Computed properties of LiBiI4 (C2/m)

The starting structure is that of PbI2 (R-3m), with Pb replaced by equal parts of Li and Bi in one ordered arrangement.

How was it computed?
VASP relaxed the cell in PBE+D3(BJ), with PBE PAW potentials (Li_sv, I, Bi_d), a 520 eV cutoff, Gaussian smearing of 0.02 eV. That geometry also served for G0W0@PBE (ABINIT). A copy was also relaxed with the machine-learned potential MACE-MPA-0+D3(BJ).

Computing times, on virtual CPUs of a shared server
Method | k-points | One run
PBE+D3(BJ) (VASP) | 6×6×4 | not given
r2SCAN+D3(BJ) (GPAW) | 6×6×4 | 5.1 min on 4 CPUs
HSE06@PBE (GPAW) | 4×4×2 | 3.5 min on 2 CPUs
G0W0@PBE (ABINIT) | 3×3×2 | not given
MACE-MPA-0+D3(BJ) | n/a | under 1 s on 1 CPU
One run is the wall time to compute the 6-atom cell from scratch, at fixed geometry with those k-points, plus any analysis of its bands, orbitals and charges, which differs between methods.

The G0W0@PBE k-mesh misses a band edge, which was reached by a step of 0.10 eV along the PBE+D3(BJ) bands. Spin-orbit coupling is left out of the properties listed below, though the crystal holds Bi and I. The formation energy's elemental references include the I2 molecule.

Where are the atoms?
The crystal is monoclinic (C2/m). Its primitive cell in fractional coordinates:
a, b, c = 7.28, 7.28, 7.391 Å; α, β, γ = 98.27°, 98.27°, 34.11°
Li 0.5 0.5 0.5
I 0.8768 0.8768 0.6202
I 0.6339 0.6339 0.8617
I 0.3661 0.3661 0.1383
I 0.1232 0.1232 0.3798
Bi 0 0 0

What does the calculation predict?
Band gap (eV): PBE+D3(BJ) gives 1.96, G0W0@PBE gives 2.94
Formation energy (eV/atom): PBE+D3(BJ) gives −1.011, MACE-MPA-0+D3(BJ) gives −1.048
Volume per atom (Å³): PBE+D3(BJ) gives 36.19, MACE-MPA-0+D3(BJ) gives 36.59
Bulk modulus (GPa): PBE+D3(BJ) gives 15, MACE-MPA-0+D3(BJ) gives 14

In PBE+D3(BJ) the gap is indirect; the valence edge is mainly I p; the conduction edge is mainly Bi p and I p.

What is known of its stability?
At 0 K, PBE+D3(BJ) finds no imaginary vibration at the zone centre.